Relaxed structures: Zr3Ti4N7

The amount of V in Zr3Ti4N7 was varied, by putting it in place of one Zr atom (site 2 of 2) in cells of 42 and 28 atoms. In each cell the atoms and the lattice relaxed.

Zr3Ti4N7 (R-3m), relaxed in PBEsol:
{"group": "R-3m", "cell": {"a": 3.085, "c": 52.82}, "sites": [["N", "3b", 0, 0, 0.5], ["N", "6c", 0, 0, 0.0704], ["N", "6c", 0, 0, 0.2183], ["N", "6c", 0, 0, 0.3591], ["Ti", "6c", 0, 0, 0.2852], ["Ti", "6c", 0, 0, 0.4262], ["Zr", "3a", 0, 0, 0], ["Zr", "6c", 0, 0, 0.1409]]}

V substituting for Zr (site 2 of 2) in Zr3Ti4N7 (R-3m), 11.1% V, spin-polarized, relaxed in r2SCAN:
42
Lattice="-4.6421 -2.6801 -0.002 4.6428 -2.6813 0.001 1.5532 0.8967 17.6872" pbc="T T T"
Zr -1.549 -2.682 0.015
N 0.005 -3.579 1.372
N 3.094 -3.569 1.373
N 1.545 -0.895 1.372
Ti 0.005 -1.784 2.535
Ti 1.545 -4.466 2.554
Ti 3.096 -1.791 2.555
N -1.548 -2.681 3.748
N 1.551 -2.682 3.754
N 4.644 -2.678 3.755
Ti 0.003 -3.559 4.963
Ti -1.533 -0.899 4.963
Ti 1.536 -0.9 4.966
N -3.091 -1.786 6.137
N 0.001 -1.787 6.123
N 3.098 -1.785 6.139
Zr -1.529 -2.67 7.5
Zr 1.534 -2.671 7.502
Zr 0.002 -0.017 7.502
N 0.003 -3.558 8.89
N -1.532 -0.9 8.89
N 1.539 -0.899 8.891
Zr -3.091 -1.785 10.221
V 0.003 -1.786 10.172
Zr 3.098 -1.785 10.223
N -1.512 -2.66 11.524
N 1.52 -2.66 11.524
N 0.004 -0.035 11.524
Ti 0.005 -3.51 12.739
Ti -1.489 -0.922 12.739
Ti 1.5 -0.921 12.744
N -3.09 -1.784 13.911
N 0.006 -1.784 13.936
N 3.1 -1.785 13.913
Ti -1.524 -2.667 15.096
Ti 1.537 -2.671 15.096
Ti 0.003 -0.014 15.096
N 0.006 -3.575 16.306
N 3.098 -3.57 16.307
N 1.555 -0.889 16.31
Zr 1.554 -4.463 17.683
Zr 3.102 -1.785 17.684

V substituting for Zr (site 2 of 2) in Zr3Ti4N7 (R-3m), 11.1% V, spin-polarized, relaxed in PBEsol:
42
Lattice="-4.6032 -2.6577 -0.0012 4.6036 -2.6583 0.0006 1.5379 0.8879 17.5628" pbc="T T T"
Zr -1.535 -2.658 0.005
N 0.003 -3.546 1.366
N 3.069 -3.541 1.366
N 1.533 -0.887 1.367
Ti 1.533 -4.429 2.542
Ti 0.003 -1.77 2.531
Ti 3.069 -1.774 2.543
N -1.534 -2.658 3.727
N 1.536 -2.658 3.73
N 4.604 -2.657 3.731
Ti 0.003 -3.535 4.924
Ti -1.526 -0.888 4.924
Ti 1.526 -0.891 4.926
N -3.067 -1.771 6.091
N 0.001 -1.771 6.104
N 3.071 -1.771 6.092
Zr -1.529 -2.655 7.463
Zr 1.532 -2.655 7.468
Zr 0.001 -0.004 7.468
N 0.002 -3.514 8.839
N -1.508 -0.9 8.839
N 1.512 -0.899 8.838
V 0.003 -1.77 10.081
Zr -3.067 -1.772 10.151
Zr 3.07 -1.77 10.153
N -1.491 -2.633 11.443
N 1.496 -2.633 11.443
N 0.002 -0.046 11.443
Ti 0.003 -3.492 12.634
Ti -1.488 -0.909 12.634
Ti 1.494 -0.91 12.639
N 1.537 -4.428 13.812
N 0.003 -1.77 13.822
N 3.072 -1.771 13.812
Ti 1.526 -2.652 14.993
Ti -1.517 -2.648 14.992
Ti 0.001 -0.01 14.993
N 0.004 -3.544 16.183
N 3.071 -3.541 16.183
N 1.539 -0.884 16.184
Zr -3.065 -1.77 17.553
Zr 3.073 -1.77 17.555

V substituting for Zr (site 2 of 2) in Zr3Ti4N7 (R-3m), 16.7% V, relaxed in r2SCAN:
28
Lattice="3.0851 0 0 -1.5425 -2.6718 0 -1.5425 0.8906 -35.1341" pbc="T T T"
Zr 0 -1.781 -35.023
N 0 0 -33.641
Ti -1.543 -0.891 -32.443
N 0 -1.781 -31.253
Ti 0 0 -30.068
N -1.543 -0.891 -28.852
Zr 0 -1.781 -27.483
N 0 0 -26.14
V -1.543 -0.891 -25.005
N 0 -1.781 -23.851
Ti 0 0 -22.707
N -1.543 -0.891 -21.491
Ti 0 -1.781 -20.273
N 0 0 -19.099
Zr -1.543 -0.891 -17.718
N 0 -1.781 -16.334
Ti 0 0 -15.14
N 1.543 -0.891 -13.947
Ti 0 -1.781 -12.747
N 0 0 -11.561
Zr 1.543 -0.891 -10.176
N 0 -1.781 -8.801
Zr 0 0 -7.423
N 1.543 -0.891 -6.037
Ti 0 -1.781 -4.855
N 0 0 -3.654
Ti 1.543 -0.891 -2.455
N 0 -1.781 -1.267

V substituting for Zr (site 2 of 2) in Zr3Ti4N7 (R-3m), 16.7% V, relaxed in PBEsol:
28
Lattice="3.0623 0 0 -1.5311 -2.652 0 -1.5311 0.884 -34.9003" pbc="T T T"
Zr 0 -1.768 -34.789
N 0 0 -33.412
Ti -1.531 -0.884 -32.228
N 0 -1.768 -31.044
Ti 0 0 -29.865
N -1.531 -0.884 -28.666
Zr 0 -1.768 -27.302
N 0 0 -25.949
V -1.531 -0.884 -24.837
N 0 -1.768 -23.699
Ti 0 0 -22.549
N -1.531 -0.884 -21.35
Ti 0 -1.768 -20.142
N 0 0 -18.977
Zr -1.531 -0.884 -17.601
N 0 -1.768 -16.223
Ti 0 0 -15.042
N 1.531 -0.884 -13.856
Ti 0 -1.768 -12.663
N 0 0 -11.49
Zr 1.531 -0.884 -10.109
N 0 -1.768 -8.743
Zr 0 0 -7.374
N 1.531 -0.884 -5.992
Ti 0 -1.768 -4.821
N 0 0 -3.629
Ti 1.531 -0.884 -2.439
N 0 -1.768 -1.262
